Relaxed structures: MnSO4

In MnSO4, the spins of the Mn atoms were started parallel, alternating in sign from one plane of Mn to the next, or absent. The atoms, the lattice and the sizes of the moments relaxed in each state.

MnSO4 (Cmcm), spins ferromagnetic, relaxed in AM05 (SIESTA):
{"group": "Cmcm", "cell": {"a": 5.279, "b": 7.964, "c": 6.753}, "sites": [["Mn", "4a", 0, 0, 0], ["O", "8f", 0, 0.2574, 0.5654], ["O", "8g", 0.2336, 0.4706, 0.75], ["S", "4c", 0, 0.3579, 0.75]]}

MnSO4 (Cmcm), spins alternating (001) planes, relaxed in AM05 (SIESTA):
{"group": "Cmcm", "cell": {"a": 5.282, "b": 7.973, "c": 6.722}, "sites": [["Mn", "4a", 0, 0, 0], ["O", "8f", 0, 0.2568, 0.0647], ["O", "8g", 0.2336, 0.4699, 0.25], ["S", "4c", 0, 0.3573, 0.25]]}

MnSO4 (Cmcm), no spin, relaxed in AM05 (SIESTA):
{"group": "Cmcm", "cell": {"a": 5.332, "b": 7.944, "c": 5.447}, "sites": [["Mn", "4a", 0, 0, 0], ["O", "8f", 0, 0.249, 0.522], ["O", "8g", 0.2269, 0.473, 0.75], ["S", "4c", 0, 0.35, 0.75]]}
